Crystal record: Ge2Sb4Se3Te5 (Cm)

The starting structure is that of GeSb2Te4 (R3m), with 3/8 of the Te replaced by Se in one ordered arrangement.

How was it computed?
Quantum ESPRESSO relaxed the cell in rev-vdW-DF2, with GBRV 1.5 ultrasoft PBE pseudopotentials, cutoffs of 40 Ry for the orbitals and 320 Ry for the density, and Gaussian smearing of 0.02 eV. That geometry also served for the hybrid HSE06@PBE (GPAW) and r2SCAN+rVV10 (VASP).

Computing times, on virtual CPUs of a shared server
Method | k-points | One run
rev-vdW-DF2 (Quantum ESPRESSO) | 6×3×6 | 8.4 min on 16 CPUs
r2SCAN+rVV10 (VASP) | 6×3×6 | not given
HSE06@PBE (GPAW) | 3×2×3 | not given
One run is the wall time to compute the 14-atom cell from scratch, at fixed geometry with those k-points, plus any analysis of its bands, orbitals and charges, which differs between methods.

The HSE06@PBE k-mesh misses a band edge, which was reached by a step of 0.18 eV along the rev-vdW-DF2 bands. Spin-orbit coupling is left out of the properties listed below, though the crystal holds Te. In rev-vdW-DF2, the valence edge lies off the points of symmetry and was only roughly located, which at times puts the hole mass 10% or more off.

Where are the atoms?
The crystal is monoclinic (Cm). Its primitive cell in extended XYZ format, in Å:
14
Lattice="0 4.1927 0 -0.6199 0 7.2021 13.5331 -2.0963 0.0481" pbc="T T T"
Ge 9.48 2.096 1.974
Ge 9.084 0 5.811
Se 11.769 0 1.089
Se 7.718 2.096 6.798
Se 1.135 2.096 6.137
Sb 3.773 2.096 1.506
Sb 13.103 0 3.642
Sb 3.248 0 5.21
Sb 12.792 2.096 7.226
Te 7.955 0 3.156
Te 5.626 0 0.469
Te 1.626 0 2.551
Te 5.106 2.096 4.153
Te 11.201 2.096 4.68

What does the calculation predict?
Property | Method and value
Band gap (eV) | rev-vdW-DF2 gives 0.34, HSE06@PBE gives 0.54, r2SCAN+rVV10 gives 0.45
Formation energy (eV/atom) | rev-vdW-DF2 gives −0.153
Volume per atom (Å³) | rev-vdW-DF2 gives 29.20
Harmonic-mean hole mass (m_e) | rev-vdW-DF2 gives 0.14

In rev-vdW-DF2 the gap is indirect; the valence edge is mainly Te p and Se p.